Crystal record: Sr3CaS2O2 (P4/mmm)

This crystal was modelled from Sr3CaO4 (Pm-3m) by replacing 50% of the O by S in an ordered pattern.

Method
Our DFT code relaxed the cell in HSE06, with our DFT code's soft PAW datasets, plane waves to 420 eV, Gaussian smearing of 0.02 eV. A copy was also relaxed with r2SCAN (our DFT code), the machine-learned potential MACE-MPA-0 and rSCAN (VASP).

Computing times, on virtual CPUs of a shared AMD EPYC server
Method | k-points | One run
HSE06 (our DFT code) | 5×5×5 | 50 s on 2 CPUs
r2SCAN (our DFT code) | 5×5×5 | 23 s on 1 CPU
rSCAN (VASP) | 5×5×5 | not given
DD-RSH-CAM (our DFT code) | 3×3×3 | 47 s on 1 CPU
MACE-MPA-0 | n/a | under 1 s on 1 CPU
One run is the wall time to compute the 8-atom cell from scratch, at fixed geometry with those k-points, plus any analysis of its bands, orbitals and charges, which differs between methods. One run of DD-RSH-CAM (our DFT code) leaves out the run for its permittivity.

A machine-learned potential finds that this structure, once disturbed, distorts and gains at least 151 meV per atom. The formation energy's elemental references include the S8 molecule.

Properties
Property | HSE06 | r2SCAN | MACE-MPA-0 | rSCAN
Band gap (eV) | 3.44 | 2.65 | n/a | 2.61
Formation energy (eV/atom) | −2.268 | −2.448 | −2.270 | −2.452
Volume per atom (Å³) | 22.13 | 22.20 | 22.31 | 22.16
Bulk modulus (GPa) | n/a | n/a | 59 | n/a
Harmonic-mean electron mass (m_e) | n/a | 0.431 | n/a | 0.426
Harmonic-mean hole mass (m_e) | n/a | 0.89 | n/a | 0.87
Shear modulus (GPa) | n/a | n/a | 41 | n/a

In HSE06 the gap is direct. The hybrid DD-RSH-CAM in our DFT code disagrees on the band gap, giving 4.53 eV.

Stability
At 0 K, HSE06 finds it unstable, with imaginary vibration at the zone centre (down to 199i cm⁻¹).

Structure
The crystal is tetragonal, P4/mmm (No. 123), with a = 5.660 Å, c = 5.526 Å. Its sites are S 1d (1/2, 1/2, 1/2), 1b (0, 0, 1/2); O 2f (0, 1/2, 0); Ca 1a (0, 0, 0); Sr 1c (1/2, 1/2, 0), 2e (0, 1/2, 1/2). Ca has 4 O at 2.83 and 2 S at 2.76 Å.